Relaxed structures: HfTi7N8

In HfTi7N8, one Ti atom in 21 (site 4 of 4) was replaced by V, Zr or Mo. All runs used one cell of 48 atoms, in which the atoms and the lattice relaxed.

HfTi7N8 (C2/m), relaxed in r2SCAN:
{"group": "C2/m", "cell": {"a": 6.047, "b": 8.548, "c": 6.058, "beta": 90.03}, "sites": [["Hf", "2a", 0, 0, 0], ["N", "4g", 0, 0.2538, 0], ["N", "4h", 0, 0.2504, 0.5], ["N", "4i", 0.2461, 0.5, 0.2539], ["N", "4i", 0.2461, 0.5, 0.7461], ["Ti", "2b", 0, 0.5, 0], ["Ti", "2c", 0, 0, 0.5], ["Ti", "2d", 0, 0.5, 0.5], ["Ti", "8j", 0.2499, 0.2498, 0.7429]]}

HfTi7N8 (C2/m), relaxed in PBEsol:
{"group": "C2/m", "cell": {"a": 6.006, "b": 8.492, "c": 6.018, "beta": 90.04}, "sites": [["Hf", "2a", 0, 0, 0], ["N", "4g", 0, 0.2545, 0], ["N", "4h", 0, 0.2503, 0.5], ["N", "4i", 0.2455, 0.5, 0.7454], ["N", "4i", 0.2455, 0.5, 0.2546], ["Ti", "2b", 0, 0.5, 0], ["Ti", "2c", 0, 0, 0.5], ["Ti", "2d", 0, 0.5, 0.5], ["Ti", "8j", 0.2499, 0.2498, 0.7437]]}

HfTi7N8 (C2/m), relaxed in HSEsol:
{"group": "C2/m", "cell": {"a": 5.973, "b": 8.449, "c": 5.988, "beta": 90.02}, "sites": [["Hf", "2a", 0, 0, 0], ["N", "4g", 0, 0.2549, 0], ["N", "4h", 0, 0.2505, 0.5], ["N", "4i", 0.2451, 0.5, 0.2547], ["N", "4i", 0.2451, 0.5, 0.7452], ["Ti", "2b", 0, 0.5, 0], ["Ti", "2c", 0, 0, 0.5], ["Ti", "2d", 0, 0.5, 0.5], ["Ti", "8j", 0.25, 0.2491, 0.7423]]}

HfTi7N8 (C2/m), relaxed in HSE06:
{"group": "C2/m", "cell": {"a": 6.013, "b": 8.503, "c": 6.027, "beta": 90.02}, "sites": [["Hf", "2a", 0, 0, 0], ["N", "4g", 0, 0.2547, 0], ["N", "4h", 0, 0.2506, 0.5], ["N", "4i", 0.2452, 0.5, 0.2544], ["N", "4i", 0.2454, 0.5, 0.7454], ["Ti", "2b", 0, 0.5, 0], ["Ti", "2c", 0, 0, 0.5], ["Ti", "2d", 0, 0.5, 0.5], ["Ti", "8j", 0.25, 0.249, 0.7418]]}

V substituting for Ti (site 4 of 4) in HfTi7N8 (C2/m), 1 in 21, relaxed in r2SCAN:
{"group": "C2/m", "cell": {"a": 13.535, "b": 8.533, "c": 8.552, "beta": 108.56}, "sites": [["Hf", "2c", 0, 0, 0.5], ["Hf", "4i", 0.1652, 0.5, 0.8304], ["N", "4g", 0, 0.2499, 0], ["N", "4h", 0, 0.2542, 0.5], ["N", "4i", 0.0001, 0, 0.2464], ["N", "4i", 0.0032, 0.5, 0.2504], ["N", "4i", 0.1647, 0, 0.0824], ["N", "4i", 0.167, 0.5, 0.0871], ["N", "4i", 0.1676, 0.5, 0.5792], ["N", "4i", 0.1696, 0, 0.5848], ["N", "8j", 0.1666, 0.2463, 0.833], ["N", "8j", 0.1669, 0.2506, 0.3335], ["Ti", "2a", 0, 0, 0], ["Ti", "2b", 0, 0.5, 0], ["Ti", "4i", 0.1645, 0, 0.331], ["Ti", "4i", 0.1651, 0, 0.8339], ["Ti", "4i", 0.1654, 0.5, 0.3348], ["Ti", "8j", 0.0024, 0.2519, 0.2494], ["Ti", "8j", 0.1642, 0.2504, 0.0862], ["Ti", "8j", 0.1683, 0.2518, 0.5797], ["V", "2d", 0, 0.5, 0.5]]}

V substituting for Ti (site 4 of 4) in HfTi7N8 (C2/m), 1 in 21, relaxed in PBEsol:
{"group": "C2/m", "cell": {"a": 13.442, "b": 8.476, "c": 8.492, "beta": 108.55}, "sites": [["Hf", "2c", 0, 0, 0.5], ["Hf", "4i", 0.1655, 0.5, 0.8309], ["N", "4g", 0, 0.25, 0], ["N", "4h", 0, 0.2554, 0.5], ["N", "4i", 0.0003, 0, 0.2457], ["N", "4i", 0.0035, 0.5, 0.2515], ["N", "4i", 0.1642, 0, 0.0822], ["N", "4i", 0.1668, 0.5, 0.5782], ["N", "4i", 0.167, 0.5, 0.0877], ["N", "4i", 0.17, 0, 0.585], ["N", "8j", 0.1665, 0.2456, 0.833], ["N", "8j", 0.1669, 0.2505, 0.3335], ["Ti", "2a", 0, 0, 0], ["Ti", "2b", 0, 0.5, 0], ["Ti", "4i", 0.1651, 0, 0.3321], ["Ti", "4i", 0.1654, 0, 0.8333], ["Ti", "4i", 0.1657, 0.5, 0.3345], ["Ti", "8j", 0.0022, 0.2516, 0.2492], ["Ti", "8j", 0.1644, 0.25, 0.0855], ["Ti", "8j", 0.1681, 0.2511, 0.5805], ["V", "2d", 0, 0.5, 0.5]]}

V substituting for Ti (site 4 of 4) in HfTi7N8 (C2/m), 1 in 21, relaxed in HSEsol (doubtful: the cells may differ in a second way, such as a distortion that only some of them made, so their differences needn't come from the stated change):
{"group": "C2/m", "cell": {"a": 13.387, "b": 8.43, "c": 8.457, "beta": 108.67}, "sites": [["Hf", "2c", 0, 0, 0.5], ["Hf", "4i", 0.1639, 0.5, 0.8285], ["N", "4g", 0, 0.2495, 0], ["N", "4h", 0, 0.2551, 0.5], ["N", "4i", 0.0002, 0, 0.7543], ["N", "4i", 0.0044, 0.5, 0.2489], ["N", "4i", 0.1649, 0, 0.0824], ["N", "4i", 0.1675, 0.5, 0.0877], ["N", "4i", 0.1696, 0.5, 0.5788], ["N", "4i", 0.1704, 0, 0.5853], ["N", "8j", 0.1662, 0.2453, 0.8326], ["N", "8j", 0.1664, 0.2508, 0.333], ["Ti", "2a", 0, 0, 0], ["Ti", "2b", 0, 0.5, 0], ["Ti", "4i", 0.1626, 0, 0.3269], ["Ti", "4i", 0.1636, 0, 0.8364], ["Ti", "4i", 0.1649, 0.5, 0.3349], ["Ti", "8j", 0.0022, 0.2495, 0.2498], ["Ti", "8j", 0.1657, 0.2544, 0.089], ["Ti", "8j", 0.1691, 0.2552, 0.5779], ["V", "2d", 0, 0.5, 0.5]]}

V substituting for Ti (site 4 of 4) in HfTi7N8 (C2/m), 1 in 21, relaxed in HSE06 (doubtful: the cells may differ in a second way, such as a distortion that only some of them made, so their differences needn't come from the stated change):
{"group": "C2/m", "cell": {"a": 13.476, "b": 8.485, "c": 8.514, "beta": 108.68}, "sites": [["Hf", "2c", 0, 0, 0.5], ["Hf", "4i", 0.1636, 0.5, 0.8281], ["N", "4g", 0, 0.2493, 0], ["N", "4h", 0, 0.2547, 0.5], ["N", "4i", 0.0003, 0, 0.754], ["N", "4i", 0.0044, 0.5, 0.2482], ["N", "4i", 0.1652, 0, 0.0824], ["N", "4i", 0.1677, 0.5, 0.0874], ["N", "4i", 0.1701, 0.5, 0.5792], ["N", "4i", 0.1702, 0, 0.5851], ["N", "8j", 0.1661, 0.2508, 0.3328], ["N", "8j", 0.1662, 0.2456, 0.8325], ["Ti", "2a", 0, 0, 0], ["Ti", "2b", 0, 0.5, 0], ["Ti", "4i", 0.1622, 0, 0.3255], ["Ti", "4i", 0.1633, 0, 0.8375], ["Ti", "4i", 0.1648, 0.5, 0.3347], ["Ti", "8j", 0.0022, 0.2491, 0.2502], ["Ti", "8j", 0.166, 0.2559, 0.0899], ["Ti", "8j", 0.1696, 0.2558, 0.5772], ["V", "2d", 0, 0.5, 0.5]]}

Zr substituting for Ti (site 4 of 4) in HfTi7N8 (C2/m), 1 in 21, relaxed in r2SCAN:
{"group": "C2/m", "cell": {"a": 13.598, "b": 8.59, "c": 8.593, "beta": 108.5}, "sites": [["Hf", "2c", 0, 0, 0.5], ["Hf", "4i", 0.1687, 0.5, 0.837], ["N", "4g", 0, 0.2493, 0], ["N", "4h", 0, 0.2482, 0.5], ["N", "4i", 0.0006, 0, 0.7545], ["N", "4i", 0.0019, 0.5, 0.2448], ["N", "4i", 0.1635, 0, 0.0819], ["N", "4i", 0.1663, 0.5, 0.0871], ["N", "4i", 0.1689, 0, 0.5845], ["N", "4i", 0.1711, 0.5, 0.5825], ["N", "8j", 0.166, 0.2503, 0.333], ["N", "8j", 0.1668, 0.2464, 0.8336], ["Ti", "2a", 0, 0, 0], ["Ti", "2b", 0, 0.5, 0], ["Ti", "4i", 0.1669, 0, 0.3342], ["Ti", "4i", 0.1675, 0, 0.8327], ["Ti", "4i", 0.1684, 0.5, 0.3313], ["Ti", "8j", 0.0023, 0.2465, 0.2435], ["Ti", "8j", 0.1645, 0.2499, 0.0855], ["Ti", "8j", 0.1713, 0.2461, 0.5829], ["Zr", "2d", 0, 0.5, 0.5]]}

Zr substituting for Ti (site 4 of 4) in HfTi7N8 (C2/m), 1 in 21, relaxed in PBEsol:
{"group": "C2/m", "cell": {"a": 13.505, "b": 8.534, "c": 8.532, "beta": 108.52}, "sites": [["Hf", "2c", 0, 0, 0.5], ["Hf", "4i", 0.1685, 0.5, 0.8366], ["N", "4g", 0, 0.2494, 0], ["N", "4h", 0, 0.2483, 0.5], ["N", "4i", 0.0007, 0, 0.7551], ["N", "4i", 0.0025, 0.5, 0.2446], ["N", "4i", 0.1631, 0, 0.0817], ["N", "4i", 0.1665, 0.5, 0.0879], ["N", "4i", 0.1694, 0, 0.5847], ["N", "4i", 0.1715, 0.5, 0.5819], ["N", "8j", 0.1661, 0.2501, 0.333], ["N", "8j", 0.1669, 0.2457, 0.8336], ["Ti", "2a", 0, 0, 0], ["Ti", "2b", 0, 0.5, 0], ["Ti", "4i", 0.1663, 0, 0.3333], ["Ti", "4i", 0.1671, 0, 0.8331], ["Ti", "4i", 0.168, 0.5, 0.3316], ["Ti", "8j", 0.0021, 0.2475, 0.2447], ["Ti", "8j", 0.1647, 0.2498, 0.0854], ["Ti", "8j", 0.1708, 0.2468, 0.5828], ["Zr", "2d", 0, 0.5, 0.5]]}

Zr substituting for Ti (site 4 of 4) in HfTi7N8 (C2/m), 1 in 21, relaxed in HSE06 (doubtful: the cells may differ in a second way, such as a distortion that only some of them made, so their differences needn't come from the stated change):
{"group": "C2/m", "cell": {"a": 13.537, "b": 8.551, "c": 8.548, "beta": 108.36}, "sites": [["Hf", "2b", 0, 0.5, 0], ["Hf", "4i", 0.1699, 0, 0.3351], ["N", "4g", 0, 0.2513, 0], ["N", "4h", 0, 0.2506, 0.5], ["N", "4i", 0.0008, 0.5, 0.2555], ["N", "4i", 0.0014, 0, 0.7442], ["N", "4i", 0.1626, 0.5, 0.5814], ["N", "4i", 0.1652, 0, 0.5865], ["N", "4i", 0.1684, 0.5, 0.084], ["N", "4i", 0.1701, 0, 0.0815], ["N", "8j", 0.1667, 0.25, 0.8333], ["N", "8j", 0.1673, 0.2544, 0.3343], ["Ti", "2c", 0, 0, 0.5], ["Ti", "2d", 0, 0.5, 0.5], ["Ti", "4i", 0.1693, 0.5, 0.8441], ["Ti", "4i", 0.1703, 0, 0.8356], ["Ti", "4i", 0.1706, 0.5, 0.3256], ["Ti", "8j", 0.003, 0.2549, 0.7386], ["Ti", "8j", 0.1605, 0.2518, 0.5794], ["Ti", "8j", 0.171, 0.254, 0.0878], ["Zr", "2a", 0, 0, 0]]}

Mo substituting for Ti (site 4 of 4) in HfTi7N8 (C2/m), 1 in 21, relaxed in r2SCAN:
{"group": "C2/m", "cell": {"a": 13.56, "b": 8.555, "c": 8.568, "beta": 108.62}, "sites": [["Hf", "2c", 0, 0, 0.5], ["Hf", "4i", 0.1653, 0.5, 0.8302], ["Mo", "2d", 0, 0.5, 0.5], ["N", "4g", 0, 0.2497, 0], ["N", "4h", 0, 0.2491, 0.5], ["N", "4i", 0.0002, 0, 0.7539], ["N", "4i", 0.0035, 0.5, 0.2449], ["N", "4i", 0.1649, 0, 0.0824], ["N", "4i", 0.1673, 0.5, 0.0868], ["N", "4i", 0.1698, 0, 0.5851], ["N", "4i", 0.1719, 0.5, 0.5806], ["N", "8j", 0.1663, 0.2465, 0.8326], ["N", "8j", 0.1665, 0.2507, 0.3332], ["Ti", "2a", 0, 0, 0], ["Ti", "2b", 0, 0.5, 0], ["Ti", "4i", 0.1627, 0, 0.3292], ["Ti", "4i", 0.1642, 0, 0.8342], ["Ti", "4i", 0.1656, 0.5, 0.3345], ["Ti", "8j", 0.0023, 0.2504, 0.2477], ["Ti", "8j", 0.165, 0.2519, 0.0871], ["Ti", "8j", 0.1692, 0.2519, 0.5796]]}

Mo substituting for Ti (site 4 of 4) in HfTi7N8 (C2/m), 1 in 21, relaxed in PBEsol:
{"group": "C2/m", "cell": {"a": 13.465, "b": 8.498, "c": 8.509, "beta": 108.61}, "sites": [["Hf", "2c", 0, 0, 0.5], ["Hf", "4i", 0.1657, 0.5, 0.831], ["Mo", "2d", 0, 0.5, 0.5], ["N", "4g", 0, 0.2499, 0], ["N", "4h", 0, 0.2504, 0.5], ["N", "4i", 0.0001, 0, 0.7546], ["N", "4i", 0.0037, 0.5, 0.2461], ["N", "4i", 0.1643, 0, 0.0823], ["N", "4i", 0.1672, 0.5, 0.0876], ["N", "4i", 0.1703, 0, 0.5853], ["N", "4i", 0.171, 0.5, 0.5798], ["N", "8j", 0.1664, 0.2459, 0.8327], ["N", "8j", 0.1666, 0.2506, 0.3333], ["Ti", "2a", 0, 0, 0], ["Ti", "2b", 0, 0.5, 0], ["Ti", "4i", 0.1633, 0, 0.3303], ["Ti", "4i", 0.1645, 0, 0.8336], ["Ti", "4i", 0.1657, 0.5, 0.334], ["Ti", "8j", 0.0021, 0.2503, 0.2477], ["Ti", "8j", 0.165, 0.2512, 0.0863], ["Ti", "8j", 0.1689, 0.251, 0.5803]]}

Mo substituting for Ti (site 4 of 4) in HfTi7N8 (C2/m), 1 in 21, relaxed in HSEsol (doubtful: the cells may differ in a second way, such as a distortion that only some of them made, so their differences needn't come from the stated change):
{"group": "C2/m", "cell": {"a": 13.409, "b": 8.454, "c": 8.472, "beta": 108.7}, "sites": [["Hf", "2c", 0, 0, 0.5], ["Hf", "4i", 0.1643, 0.5, 0.8292], ["Mo", "2d", 0, 0.5, 0.5], ["N", "4g", 0, 0.2495, 0], ["N", "4h", 0, 0.249, 0.5], ["N", "4i", 0.0006, 0, 0.7545], ["N", "4i", 0.0046, 0.5, 0.2442], ["N", "4i", 0.1648, 0, 0.0822], ["N", "4i", 0.1679, 0.5, 0.0875], ["N", "4i", 0.1705, 0, 0.5855], ["N", "4i", 0.1732, 0.5, 0.5803], ["N", "8j", 0.1662, 0.2457, 0.8323], ["N", "8j", 0.1662, 0.2508, 0.3329], ["Ti", "2a", 0, 0, 0], ["Ti", "2b", 0, 0.5, 0], ["Ti", "4i", 0.1606, 0, 0.3249], ["Ti", "4i", 0.1627, 0, 0.8364], ["Ti", "4i", 0.1653, 0.5, 0.3338], ["Ti", "8j", 0.002, 0.2485, 0.2486], ["Ti", "8j", 0.1659, 0.2556, 0.0898], ["Ti", "8j", 0.1696, 0.2553, 0.5774]]}

Mo substituting for Ti (site 4 of 4) in HfTi7N8 (C2/m), 1 in 21, relaxed in HSE06 (doubtful: the cells may differ in a second way, such as a distortion that only some of them made, so their differences needn't come from the stated change):
{"group": "C2/m", "cell": {"a": 13.496, "b": 8.51, "c": 8.53, "beta": 108.71}, "sites": [["Hf", "2c", 0, 0, 0.5], ["Hf", "4i", 0.164, 0.5, 0.8289], ["Mo", "2d", 0, 0.5, 0.5], ["N", "4g", 0, 0.2493, 0], ["N", "4h", 0, 0.2486, 0.5], ["N", "4i", 0.0007, 0, 0.7542], ["N", "4i", 0.0046, 0.5, 0.2439], ["N", "4i", 0.165, 0, 0.0822], ["N", "4i", 0.1681, 0.5, 0.0872], ["N", "4i", 0.1703, 0, 0.5853], ["N", "4i", 0.1734, 0.5, 0.5806], ["N", "8j", 0.1662, 0.2509, 0.3329], ["N", "8j", 0.1662, 0.246, 0.8323], ["Ti", "2a", 0, 0, 0], ["Ti", "2b", 0, 0.5, 0], ["Ti", "4i", 0.1602, 0, 0.3237], ["Ti", "4i", 0.1623, 0, 0.8371], ["Ti", "4i", 0.1653, 0.5, 0.3336], ["Ti", "8j", 0.002, 0.2479, 0.2488], ["Ti", "8j", 0.1659, 0.257, 0.0905], ["Ti", "8j", 0.1698, 0.256, 0.5766]]}
